Sr2Zr2SSe5 (Amm2)

Sr2Zr2SSe5 was modelled from Ba2Zr2SSe5 (Amm2; itself made from BaZrSe3 by substitution) by replacing Ba by Sr.

Structure relaxed by PBE in the program VASP. Relaxed separately: the machine-learned potential SevenNet-l3i5.

Computing times, on virtual CPUs of a shared server
Method | k-points | One run
PBE (VASP) | 5×5×5 | 4.4 min on 1 CPU
SevenNet-l3i5 | n/a | under 1 s on 1 CPU
One run is the wall time to compute the 10-atom cell from scratch, at fixed geometry with those k-points, plus any analysis of its bands, orbitals and charges, which differs between methods.

A machine-learned potential finds that this structure, once disturbed, distorts and gains at least 92 meV per atom. The density of states is a broadened average over interpolated bands, and can be 20% or more from the value at the Fermi level itself. The orbitals' densities at the program's own Fermi level add up to more than the PBE density of states. Two such values in three are over 10% too low, and some by half. The formation energy's elemental references include the S8 molecule.

Orthorhombic, Amm2 (No. 38), with a = 6.371 Å, b = 7.072 Å, c = 12.371 Å
S 2a (0, 0, 0.8433)
Se 4e (1/2, 0.236, 0.4154), 2b (1/2, 0, 0.1781), 4d (0, 0.263, 0.0988)
Zr 4c (0.248, 0, 0)
Sr 2a (0, 0, 0.3106), 2b (1/2, 0, 0.6395)

Property | PBE | SevenNet-l3i5
Formation energy (eV/atom) | −1.505 | −1.499
Volume per atom (Å³) | 27.87 | 27.73
Density of states at E_F (states/eV per atom) | 0.15 | n/a

It has no band gap in PBE, and the states at the Fermi level are mainly Se p and Zr d.

At 0 K, SevenNet-l3i5 finds it unstable, with imaginary vibration at the zone centre (down to 74i cm⁻¹).